Relaxed structures: TaVC2

In TaVC2, one Ta atom in 7 was replaced by Mo, W or Pb. All runs used one cell of 28 atoms, in which the atoms and the lattice relaxed.

Mo substituting for Ta in TaVC2 (R-3m), 1 in 7, relaxed in PBEsol:
{"group": "R-3", "cell": {"a": 8.053, "c": 14.728}, "sites": [["C", "6c", 0, 0, 0.2538], ["C", "18f", 0.0469, 0.237, 0.9212], ["C", "18f", 0.0472, 0.2386, 0.4116], ["Mo", "3b", 0, 0, 0.5], ["Ta", "18f", 0.0499, 0.2419, 0.1678], ["V", "3a", 0, 0, 0], ["V", "18f", 0.0497, 0.2305, 0.6635]]}

W substituting for Ta in TaVC2 (R-3m), 1 in 7, relaxed in PBEsol:
{"group": "R-3", "cell": {"a": 8.055, "c": 14.711}, "sites": [["C", "6c", 0, 0, 0.2539], ["C", "18f", 0.0464, 0.2363, 0.4123], ["C", "18f", 0.0475, 0.2376, 0.9211], ["Ta", "18f", 0.0486, 0.2398, 0.1672], ["V", "3a", 0, 0, 0], ["V", "18f", 0.0475, 0.2341, 0.6655], ["W", "3b", 0, 0, 0.5]]}

Pb substituting for Ta in TaVC2 (R-3m), 1 in 7, relaxed in PBEsol:
{"group": "R-3", "cell": {"a": 8.134, "c": 14.943}, "sites": [["C", "6c", 0, 0, 0.2424], ["C", "18f", 0.0443, 0.8075, 0.4202], ["C", "18f", 0.0506, 0.7991, 0.9092], ["Pb", "3a", 0, 0, 0], ["Ta", "18f", 0.0477, 0.8144, 0.667], ["V", "3b", 0, 0, 0.5], ["V", "18f", 0.0652, 0.8158, 0.1683]]}
